Relaxed structures: PdSb2

The amount of Ge in PdSb2 was varied, by putting it in place of one Sb atom in cells of 24 and 12 atoms. In each cell the atoms and the lattice relaxed.

Ge substituting for Sb in PdSb2 (Pa-3), 6.25% Ge, relaxed in PBEsol (VASP):
{"group": "R3", "cell": {"a": 9.072, "c": 22.437}, "sites": [["Ge", "3a", 0, 0, 0.8139], ["Pd", "3a", 0, 0, 0.001], ["Pd", "3a", 0, 0, 0.4996], ["Pd", "9b", 0.0088, 0.505, 0.4997], ["Pd", "9b", 0.166, 0.3336, 0.3329], ["Sb", "3a", 0, 0, 0.184], ["Sb", "3a", 0, 0, 0.3116], ["Sb", "3a", 0, 0, 0.692], ["Sb", "9b", 0.0036, 0.2489, 0.9371], ["Sb", "9b", 0.0074, 0.2548, 0.4378], ["Sb", "9b", 0.0838, 0.67, 0.7297], ["Sb", "9b", 0.0858, 0.6709, 0.2288]]}

Ge substituting for Sb in PdSb2 (Pa-3), 12.5% Ge, relaxed in PBEsol (VASP):
{"group": "R3", "cell": {"a": 8.987, "c": 11.302}, "sites": [["Ge", "3a", 0, 0, 0.378], ["Pd", "3a", 0, 0, 0.9987], ["Pd", "9b", 0.0087, 0.5044, 0.0018], ["Sb", "3a", 0, 0, 0.6191], ["Sb", "9b", 0.0082, 0.7561, 0.126], ["Sb", "9b", 0.085, 0.4144, 0.5402]]}
